Relaxed structures: AlInAs2

In AlInAs2, every As atom was replaced by P or Sb. Each began in the structure of AlInAs2, and the atoms and the lattice relaxed within its symmetry.

AlInSb2 (P3m1), unstable to distortion according to a learned potential, relaxed in PBEsol (VASP):
{"group": "P3m1", "cell": {"a": 4.28, "c": 21.952}, "sites": [["Al", "1a", 0, 0, 0.3054], ["Al", "1b", "1/3", "2/3", 0.4773], ["Al", "1b", "1/3", "2/3", 0.8103], ["In", "1a", 0, 0, 0.6264], ["In", "1a", 0, 0, 0.9591], ["In", "1b", "1/3", "2/3", 0.1498], ["Sb", "1b", "1/3", "2/3", 0.022], ["Sb", "1b", "1/3", "2/3", 0.3561], ["Sb", "1b", "1/3", "2/3", 0.6894], ["Sb", "1c", "2/3", "1/3", 0.2168], ["Sb", "1c", "2/3", "1/3", 0.5274], ["Sb", "1c", "2/3", "1/3", 0.86]]}

AlInP2 (P3m1), held on the lattice of AlInAs2, relaxed in PBEsol (VASP):
{"group": "P3m1", "cell": {"a": 4.026, "c": 20.14}, "sites": [["Al", "1a", 0, 0, 0.3161], ["Al", "1b", "1/3", "2/3", 0.4768], ["Al", "1b", "1/3", "2/3", 0.8089], ["In", "1a", 0, 0, 0.6385], ["In", "1a", 0, 0, 0.9707], ["In", "1b", "1/3", "2/3", 0.1513], ["P", "1b", "1/3", "2/3", 0.0204], ["P", "1b", "1/3", "2/3", 0.3548], ["P", "1b", "1/3", "2/3", 0.6879], ["P", "1c", "2/3", "1/3", 0.2077], ["P", "1c", "2/3", "1/3", 0.5174], ["P", "1c", "2/3", "1/3", 0.8494]]}
